CrCo2 (Immm)

CrCo2 was built from WPt2 (Immm) by replacing Pt by Co, then replacing W by Cr.

Method
The DFT code relaxed the cell in PBEsol, with the DFT code's soft PAW datasets, plane waves to 420 eV, Gaussian smearing of 0.1 eV. A copy was also relaxed with the machine-learned potential PET-OMat-S.

Computing times, on virtual CPUs of a shared Intel Xeon server
Method | k-points | One run
PBEsol | 15×15×15 | 1.7 min on 2 CPUs
PET-OMat-S | n/a | under 1 s on 1 CPU
PBEsol+DMFT (w2dynamics) | 16×16×16 | not given
One run is the wall time to compute the 3-atom cell from scratch, at fixed geometry with those k-points, plus any analysis of its bands, orbitals and charges, which differs between methods. DMFT's k-points and times are for primitive cells, which can have fewer atoms, and one run covers its bands and all the iterations of its loop.

The Fermi velocity is from interpolated bands, which at times puts it 10 to 20% too low. The density of states is a broadened average over interpolated bands, and can be 20% or more from the value at the Fermi level itself. The spins were started parallel, and another order may lie lower.

Properties
Property | PBEsol | PET-OMat-S
Formation energy (eV/atom) | 0.029 | 0.074
Spin moment per atom (μB) | 0.29 | n/a
Volume per atom (Å³) | 10.32 | 10.67
Bulk modulus (GPa) | 273 | 197
Density of states at E_F (states/eV per atom) | 1.34 | n/a
Shear modulus (GPa) | 144 | 118
Debye temperature from elasticity (K) | 605 | 550
Highest phonon at Γ (cm⁻¹) | 270 | 258
Mean Fermi velocity (10⁵ m/s) | 2.6 | n/a

It has no band gap in PBEsol, and the states at the Fermi level are mainly Co d and Cr d. r2SCAN in a DFT program has no result, as it relaxes the parent to another structure. Dynamical mean-field theory (PBEsol+DMFT in w2dynamics; U = 7.3 eV and J = 0.88 eV on Co d; U = 4.5 eV and J = 0.7 eV on Cr d) describes the paramagnet at 600 K. Such results depend on U and J. The paramagnet is a Fermi liquid. It has a mass enhancement of 1.6 and no large unscreened d moment.

Stability
At 0 K, PBEsol finds no imaginary vibration at the zone centre. In PBEsol it is unstable against its elements.

Structure
The crystal is orthorhombic (Immm). Its primitive cell in JSON:
{"lattice_angstrom": [[-2.432, 0.0, 0.0], [0.0, 3.4594, 0.0], [1.216, -1.7297, -3.6788]], "species": ["Cr", "Co", "Co"], "fractional": [[0.0, 0.0, 0.0], [0.6673, 0.6673, 0.3345], [0.3327, 0.3327, 0.6655]]}